Computed properties of Ca2AgIn (P4/mmm)

The starting structure is a calculated one from the Alexandria database (agm003190978).

Our DFT code relaxed the cell in r2SCAN, with our DFT code's soft PAW datasets, plane waves to 500 eV, Gaussian smearing of 0.1 eV. A copy was also relaxed with PBEsol (our DFT code).

Computing times, on virtual CPUs of a shared AMD EPYC server
Method | k-points | One run
r2SCAN (our DFT code) | 10×10×4 | 18 s on 1 CPU
r2SCAN (VASP) | 10×10×4 | not given
PBEsol (our DFT code) | 10×10×4 | 20 s on 1 CPU
LAK (VASP) | 10×10×4 | not given
r2SCAN-L (VASP) | 10×10×4 | not given
HSE06 (our DFT code) | 8×8×3 | 39 s on 2 CPUs
HSEsol (our DFT code) | 8×8×3 | 38 s on 2 CPUs
One run is the wall time to compute the 4-atom cell from scratch, at fixed geometry with those k-points, plus any analysis of its bands, orbitals and charges, which differs between methods.

The plasma energy is the unscreened one, from the bands' slopes on the Fermi surface, which was sampled on a fine grid of its own, and not on the k-mesh. It is not the plasmon's energy, which is shifted by transitions between bands. Among metals that have been measured, Drude fits to optical data mostly come within 10% of such values for simple and noble metals. They are up to about 40% lower for transition metals and their compounds, and lower still for strongly correlated ones. The mean over directions is a root mean square. The product ρλ of resistivity and mean free path follows from the Fermi surface alone, which was sampled on a fine grid of its own, and not on the k-mesh. It assumes one mean free path λ for all electrons, and gives neither ρ nor λ by itself. The smaller it is, the less resistivity a thin film's or wire's surfaces add. As a guide to real films it is rough: among metals that have been measured, fits to resistivity against thickness match it for some, and are larger for most, at times tenfold. The mean over directions is a harmonic one.

Property | Method and value
Formation energy (eV/atom) | r2SCAN gives −0.421, PBEsol gives −0.390
Volume per atom (Å³) | r2SCAN gives 26.71, PBEsol gives 25.78
Drude plasma energy (mean over directions), in eV | r2SCAN gives 5.51, PBEsol gives 5.48
Resistivity times mean free path, ρλ (mean over directions), in 10⁻¹⁶ Ω m² | r2SCAN gives 12.7, PBEsol gives 12.3

It has no band gap in r2SCAN. It has none in HSE06 or HSEsol either.

At 0 K, PBEsol finds an imaginary vibration in a supercell of 128 atoms, which may only come from too few k-points.

data_Ca2AgIn
_symmetry_space_group_name_H-M 'P4/mmm'
_symmetry_Int_Tables_number 123
_cell_length_a 3.632
_cell_length_b 3.632
_cell_length_c 8.097
_cell_angle_alpha 90
_cell_angle_beta 90
_cell_angle_gamma 90
loop_
_atom_site_label
_atom_site_fract_x
_atom_site_fract_y
_atom_site_fract_z
Ca1 0 0 0.2358
Ag1 0.5 0.5 0
In1 0.5 0.5 0.5